Na2BeS2 (Ibam)

The starting structure is a calculated one, made by putting other elements into a structure from the Materials Project or the Crystallography Open Database and relaxing it with the learned potential PET-OMat.

Method
r2SCAN: meta-GGA DFT (our DFT code), gave the structure
HSE06: hybrid DFT (our DFT code), at the r2SCAN geometry
PBEsol: plane-wave DFT (our DFT code), relaxed for itself
PET-OMAD-S: machine-learned potential, relaxed for itself

Computing times, on virtual CPUs of a shared AMD EPYC server
Method | k-points | One run
r2SCAN (our DFT code) | 7×7×7 | 46 s on 1 CPU
PBEsol (our DFT code) | 7×7×7 | 35 s on 1 CPU
r2SCAN+D3(BJ) (our DFT code) | 7×7×7 | 30 s on 1 CPU
mBEEF (VASP) | 7×7×7 | not given
HISS (our DFT code) | 4×4×4 | 28 s on 2 CPUs
HSE06 (our DFT code) | 4×4×4 | 27 s on 2 CPUs
PET-OMAD-S | n/a | under 1 s on 1 CPU
One run is the wall time to compute the 10-atom cell from scratch, at fixed geometry with those k-points, plus any analysis of its bands, orbitals and charges, which differs between methods.

The formation energy's elemental references include the S8 molecule.

Properties
Property | Method and value
Band gap (eV) | r2SCAN gives 4.25, HSE06 gives 4.64, PBEsol gives 3.45
Formation energy (eV/atom) | r2SCAN gives −1.301, PBEsol gives −1.125, PET-OMAD-S gives −1.119
Volume per atom (Å³) | r2SCAN gives 18.32, PBEsol gives 18.16, PET-OMAD-S gives 18.22
Mean static permittivity | r2SCAN gives 8.5, PBEsol gives 9.1
Bulk modulus (GPa) | PBEsol gives 40, PET-OMAD-S gives 39
Harmonic-mean electron mass (m_e) | r2SCAN gives 0.328, PBEsol gives 0.305
Harmonic-mean hole mass (m_e) | r2SCAN gives 2.18, PBEsol gives 2.15
Mean electronic permittivity | r2SCAN gives 3.71, PBEsol gives 4.07
Shear modulus (GPa) | PBEsol gives 21, PET-OMAD-S gives 22

In r2SCAN the gap is indirect; the valence edge is mainly S p; the conduction edge is mainly Na s and S s.

Stability
At 0 K, r2SCAN finds no imaginary vibration at the zone centre.

Structure
Orthorhombic, Ibam (No. 72), with a = 5.967 Å, b = 11.166 Å, c = 5.499 Å
Be 4a (0, 0, 1/4)
Na 8j (0.333, 0.1445, 0)
S 8j (0.307, 0.3952, 0)